Relaxed structures: Ga5AlP2As4

The amount of Ge in Ga5AlP2As4 was varied, by putting it in place of one As atom (site 2 of 4) in cells of 24 and 12 atoms. In each cell the atoms and the lattice relaxed.

Ga5AlP2As4 (Pm), relaxed in SCAN (VASP):
{"group": "Pm", "cell": {"a": 6.851, "b": 3.954, "c": 9.69, "beta": 90.05}, "sites": [["Al", "1a", 0.6609, 0, 0.3357], ["As", "1a", 0.0023, 0, 0.7536], ["As", "1a", 0.6651, 0, 0.0836], ["As", "1b", 0.4963, 0.5, 0.747], ["As", "1b", 0.8359, 0.5, 0.4161], ["Ga", "1a", 0.007, 0, 0.0069], ["Ga", "1a", 0.3311, 0, 0.658], ["Ga", "1b", 0.1747, 0.5, 0.3312], ["Ga", "1b", 0.4919, 0.5, 0.9998], ["Ga", "1b", 0.8334, 0.5, 0.6681], ["P", "1a", 0.3332, 0, 0.4133], ["P", "1b", 0.168, 0.5, 0.0868]]}

Ge substituting for As (site 2 of 4) in Ga5AlP2As4 (Pm), 12.5% Ge, spin-polarized, relaxed in PBEsol (VASP):
24
Lattice="6.8236 3.9455 -0.0004 -6.8236 3.9455 0.0004 -0.0006 -3.9455 9.7382" pbc="T T T"
Ga -0.069 3.946 0.047
Ga 6.762 3.946 0.07
As -4.538 3.946 0.811
As 2.279 3.945 0.81
P -1.147 1.973 0.861
P -1.147 5.918 0.861
Ga -1.189 1.967 3.222
Ga 5.635 1.978 3.222
Al 2.325 3.946 3.246
Al -4.502 3.946 3.266
P -2.268 0 4.027
P -2.256 3.946 4.033
As -5.7 1.965 4.06
As 1.124 1.981 4.059
Ga -2.233 0 6.374
Ga -2.263 3.946 6.402
Ga 1.112 -1.947 6.499
Ga 1.112 1.947 6.499
As -3.387 1.962 7.277
As 3.437 1.983 7.276
As -0.011 3.946 7.348
Ge -0.026 0 7.384
Ga -3.351 -1.977 9.733
Ga -3.351 1.977 9.733

Ge substituting for As (site 2 of 4) in Ga5AlP2As4 (Pm), 25% Ge, relaxed in PBEsol (VASP):
12
Lattice="0 3.9243 0 6.8523 0 -0.0082 0.0115 0 -9.7661" pbc="T T T"
Ga 6.799 0 -9.706
As 2.302 0 -8.964
P 5.713 1.962 -8.9
Al 2.344 0 -6.515
Ga 5.659 1.962 -6.53
P 4.576 0 -5.729
As 1.132 1.962 -5.712
Ga 4.605 0 -3.363
Ga 1.138 1.962 -3.271
As 3.456 1.962 -2.474
Ge 6.822 0 -2.371
Ga 3.496 1.962 -0.004

Ge substituting for As (site 2 of 4) in Ga5AlP2As4 (Pm), 25% Ge, relaxed in SCAN (VASP):
12
Lattice="0 3.9265 0 6.8578 0 -0.0092 0.013 0 -9.7652" pbc="T T T"
Ga 3.5 1.963 -9.765
Ga 6.818 0 -9.706
As 2.309 0 -8.955
P 5.717 1.963 -8.905
Al 2.337 0 -6.514
Ga 5.652 1.963 -6.532
P 4.563 0 -5.729
As 1.13 1.963 -5.721
Ga 4.61 0 -3.353
Ga 1.158 1.963 -3.277
As 3.466 1.963 -2.468
Ge 6.841 0 -2.378
